Crystal record: Ti2TaRu3 (Cmmm)

The starting structure is that of TiRu (Pm-3m), with 1/3 of the Ti replaced by Ta in one ordered arrangement.

Method
The geometry is from PBEsol (VASP, 450 eV cutoff) under symmetry constraints. Values from the machine-learned potential PET-OMAD-S follow a separate relaxation.

Computing times, on virtual CPUs of a shared server
Method | k-points | One run
PBEsol (VASP) | 6×6×11 | 2.7 min on 6 CPUs
PET-OMAD-S | n/a | under 1 s on 1 CPU
One run is the wall time to compute the 12-atom cell from scratch, at fixed geometry with those k-points, plus any analysis of its bands, orbitals and charges, which differs between methods.

The density of states is a broadened average over interpolated bands, and can be 20% or more from the value at the Fermi level itself. The orbitals' densities at the program's own Fermi level add up to more than the PBEsol density of states. Two such values in three are over 10% too low, and some by half. The k-mesh alone can make changes of about 3% in the density of states, so its trend here is hardly resolved.

Properties
Property | Method and value
Formation energy (eV/atom) | PBEsol gives −0.612, PET-OMAD-S gives −0.615
Volume per atom (Å³) | PBEsol gives 14.58, PET-OMAD-S gives 14.61
Bulk modulus (GPa) | PET-OMAD-S gives 223
Density of states within 0.4 eV of E_F (states/eV per atom) | PBEsol gives 0.58

It has no band gap in PBEsol, and the states at the Fermi level are mainly Ru d and Ti d.

Stability
At 0 K, PET-OMAD-S finds no imaginary vibration in a supercell of 48 atoms.

Structure
Orthorhombic, Cmmm (No. 65), with a = 6.149 Å, b = 18.455 Å, c = 3.083 Å
Ti 4i (0, 0.3343, 0), 2b (0, 1/2, 0), 2a (0, 0, 0)
Ru 4f (1/4, 1/4, 1/2), 8q (0.253, 0.0821, 1/2)
Ta 4i (0, 0.1651, 0)